Relaxed structures: CePdBi

In CePdBi, every Pd atom was replaced by Li, Cu or Pt. Each began in the structure of CePdBi, and the atoms and the lattice relaxed within its symmetry.

CePtBi (F-43m), spin-polarized, relaxed in PBE (GPAW):
{"group": "F-43m", "cell": {"a": 6.874}, "sites": [["Bi", "4a", 0, 0, 0], ["Ce", "4b", 0, 0, 0.5], ["Pt", "4c", 0.25, 0.25, 0.25]]}

CeCuBi (F-43m), held on the lattice of CePdBi, spin-polarized, relaxed in PBE (GPAW):
{"group": "F-43m", "cell": {"a": 6.864}, "sites": [["Bi", "4a", 0, 0, 0], ["Ce", "4b", 0, 0, 0.5], ["Cu", "4c", 0.25, 0.25, 0.25]]}
